Relaxed structures: CuGaTe2

In CuGaTe2, a fraction x of the Ga atoms was replaced by In. Every composition used one cell of 12 atoms with 3 of these sites, and the atoms and the lattice relaxed.

CuGaTe2 (Cm), relaxed in PBEsol (our DFT code):
{"group": "Cm", "cell": {"a": 7.346, "b": 4.253, "c": 7.311, "beta": 109.61}, "sites": [["Cu", "2a", 0.0012, 0, 0.0042], ["Ga", "2a", 0.486, 0, 0.4591], ["Te", "2a", 0.3625, 0, 0.0862], ["Te", "2a", 0.3766, 0.5, 0.6291]]}

CuGaTe2 (Cm), relaxed in BEEF-vdW (VASP):
{"group": "Cm", "cell": {"a": 7.561, "b": 4.379, "c": 7.509, "beta": 109.62}, "sites": [["Cu", "2a", 0.4971, 0.5, 0.9921], ["Ga", "2a", 0.0148, 0.5, 0.5419], ["Te", "2a", 0.1252, 0, 0.3751], ["Te", "2a", 0.1367, 0.5, 0.9123]]}

CuGaTe2 (Cm), relaxed in r2SCAN (our DFT code):
{"group": "Cm", "cell": {"a": 7.4, "b": 4.287, "c": 7.363, "beta": 109.59}, "sites": [["Cu", "2a", 0.4988, 0.5, 0.996], ["Ga", "2a", 0.0143, 0.5, 0.5414], ["Te", "2a", 0.1243, 0, 0.3737], ["Te", "2a", 0.1363, 0.5, 0.9103]]}

CuGaTe2 (Cm), relaxed in HSE06 (our DFT code):
{"group": "Cm", "cell": {"a": 7.447, "b": 4.298, "c": 7.382, "beta": 109.65}, "sites": [["Cu", "2a", 0.0024, 0, 0.0069], ["Ga", "2a", 0.4856, 0, 0.4567], ["Te", "2a", 0.3639, 0, 0.0916], ["Te", "2a", 0.3744, 0.5, 0.6234]]}

CuGaTe2 (Cm), relaxed in HSEsol (our DFT code):
{"group": "Cm", "cell": {"a": 7.353, "b": 4.245, "c": 7.288, "beta": 109.66}, "sites": [["Cu", "2a", 0.0019, 0, 0.0056], ["Ga", "2a", 0.4858, 0, 0.4575], ["Te", "2a", 0.3635, 0, 0.0905], ["Te", "2a", 0.375, 0.5, 0.6251]]}

Cu3InGa2Te6 (Cm), relaxed in BEEF-vdW (VASP):
{"group": "Cm", "cell": {"a": 7.623, "b": 13.25, "c": 7.606, "beta": 109.47}, "sites": [["Cu", "2a", 0.3303, 0, 0.9894], ["Cu", "4b", 0.3285, 0.3312, 0.9896], ["Ga", "4b", 0.3493, 0.1663, 0.5427], ["In", "2a", 0.3495, 0.5, 0.5455], ["Te", "2a", 0.4431, 0, 0.3703], ["Te", "2a", 0.4751, 0.5, 0.9333], ["Te", "4b", 0.4649, 0.3249, 0.3713], ["Te", "4b", 0.469, 0.1659, 0.9093]]}

Cu3InGa2Te6 (Cm), relaxed in r2SCAN (our DFT code):
{"group": "Cm", "cell": {"a": 7.466, "b": 12.982, "c": 7.458, "beta": 109.45}, "sites": [["Cu", "2a", 0.3351, 0, 0.0066], ["Cu", "4b", 0.3363, 0.3309, 0.0061], ["Ga", "4b", 0.3181, 0.1661, 0.4579], ["In", "2a", 0.3172, 0.5, 0.4554], ["Te", "2a", 0.1924, 0.5, 0.0689], ["Te", "2a", 0.2239, 0, 0.6311], ["Te", "4b", 0.198, 0.1658, 0.0927], ["Te", "4b", 0.2026, 0.3247, 0.6301]]}

Cu3InGa2Te6 (Cm), relaxed in HSE06 (our DFT code):
{"group": "Cm", "cell": {"a": 7.514, "b": 13.018, "c": 7.472, "beta": 109.52}, "sites": [["Cu", "2a", 0.3304, 0, 0.9898], ["Cu", "4b", 0.3291, 0.3311, 0.9903], ["Ga", "4b", 0.3487, 0.1663, 0.5436], ["In", "2a", 0.3488, 0.5, 0.5462], ["Te", "2a", 0.4441, 0, 0.3726], ["Te", "2a", 0.4745, 0.5, 0.9293], ["Te", "4b", 0.4654, 0.3252, 0.3738], ["Te", "4b", 0.4686, 0.1659, 0.9053]]}

Cu3InGa2Te6 (Cm), relaxed in HSEsol (our DFT code):
{"group": "Cm", "cell": {"a": 7.419, "b": 12.855, "c": 7.374, "beta": 109.53}, "sites": [["Cu", "2a", 0.3309, 0, 0.9915], ["Cu", "4b", 0.3295, 0.331, 0.9922], ["Ga", "4b", 0.3485, 0.1662, 0.5428], ["In", "2a", 0.3487, 0.5, 0.5454], ["Te", "2a", 0.4437, 0, 0.3704], ["Te", "2a", 0.4747, 0.5, 0.9304], ["Te", "4b", 0.4648, 0.3251, 0.3717], ["Te", "4b", 0.4689, 0.1659, 0.9065]]}

Cu3In2GaTe6 (Cm), relaxed in r2SCAN (our DFT code):
{"group": "Cm", "cell": {"a": 7.535, "b": 13.093, "c": 7.562, "beta": 109.36}, "sites": [["Cu", "2a", 0.004, 0, 0.0079], ["Cu", "4b", 0.003, 0.3359, 0.0083], ["Ga", "2a", 0.4847, 0, 0.4584], ["In", "4b", 0.4836, 0.3325, 0.454], ["Te", "2a", 0.3642, 0.5, 0.6335], ["Te", "2a", 0.3651, 0, 0.0968], ["Te", "4b", 0.3592, 0.3323, 0.0719], ["Te", "4b", 0.3845, 0.1584, 0.6355]]}

Cu3In2GaTe6 (Cm), relaxed in HSE06 (our DFT code):
{"group": "Cm", "cell": {"a": 7.583, "b": 13.139, "c": 7.571, "beta": 109.42}, "sites": [["Cu", "2a", 0.0056, 0, 0.0124], ["Cu", "4b", 0.0042, 0.3357, 0.0121], ["Ga", "2a", 0.4846, 0, 0.4568], ["In", "4b", 0.484, 0.3328, 0.4528], ["Te", "2a", 0.3625, 0.5, 0.629], ["Te", "2a", 0.3655, 0, 0.0986], ["Te", "4b", 0.3591, 0.3324, 0.0737], ["Te", "4b", 0.383, 0.1588, 0.6309]]}

Cu3In2GaTe6 (Cm), relaxed in HSEsol (our DFT code):
{"group": "Cm", "cell": {"a": 7.485, "b": 12.97, "c": 7.47, "beta": 109.44}, "sites": [["Cu", "2a", 0.005, 0, 0.01], ["Cu", "4b", 0.0036, 0.3358, 0.0102], ["Ga", "2a", 0.4848, 0, 0.4576], ["In", "4b", 0.4841, 0.3327, 0.4536], ["Te", "2a", 0.3634, 0.5, 0.6315], ["Te", "2a", 0.3651, 0, 0.0974], ["Te", "4b", 0.3589, 0.3324, 0.0725], ["Te", "4b", 0.3836, 0.1587, 0.6334]]}

CuInTe2 (Cm), relaxed in PBEsol (our DFT code):
{"group": "Cm", "cell": {"a": 7.524, "b": 4.356, "c": 7.615, "beta": 109.32}, "sites": [["Cu", "2a", 0.4972, 0.5, 0.9915], ["In", "2a", 0.016, 0.5, 0.546], ["Te", "2a", 0.1186, 0, 0.3564], ["Te", "2a", 0.142, 0.5, 0.9276]]}

CuInTe2 (Cm), relaxed in BEEF-vdW (VASP):
{"group": "Cm", "cell": {"a": 7.75, "b": 4.487, "c": 7.831, "beta": 109.35}, "sites": [["Cu", "2a", 0.0032, 0, 0.0137], ["In", "2a", 0.4848, 0, 0.4527], ["Te", "2a", 0.3576, 0, 0.0741], ["Te", "2a", 0.3806, 0.5, 0.638]]}

CuInTe2 (Cm), relaxed in r2SCAN (our DFT code):
{"group": "Cm", "cell": {"a": 7.605, "b": 4.397, "c": 7.677, "beta": 109.32}, "sites": [["Cu", "2a", 0.4969, 0.5, 0.9908], ["In", "2a", 0.0158, 0.5, 0.5463], ["Te", "2a", 0.1201, 0, 0.3603], ["Te", "2a", 0.1411, 0.5, 0.924]]}

CuInTe2 (Cm), relaxed in HSE06 (our DFT code):
{"group": "Cm", "cell": {"a": 7.651, "b": 4.417, "c": 7.678, "beta": 109.41}, "sites": [["Cu", "2a", 0.4954, 0.5, 0.9862], ["In", "2a", 0.0158, 0.5, 0.5474], ["Te", "2a", 0.1219, 0, 0.3655], ["Te", "2a", 0.1407, 0.5, 0.9222]]}

CuInTe2 (Cm), relaxed in HSEsol (our DFT code):
{"group": "Cm", "cell": {"a": 7.55, "b": 4.358, "c": 7.575, "beta": 109.41}, "sites": [["Cu", "2a", 0.4961, 0.5, 0.9885], ["In", "2a", 0.0156, 0.5, 0.5467], ["Te", "2a", 0.1209, 0, 0.3627], ["Te", "2a", 0.1412, 0.5, 0.9235]]}
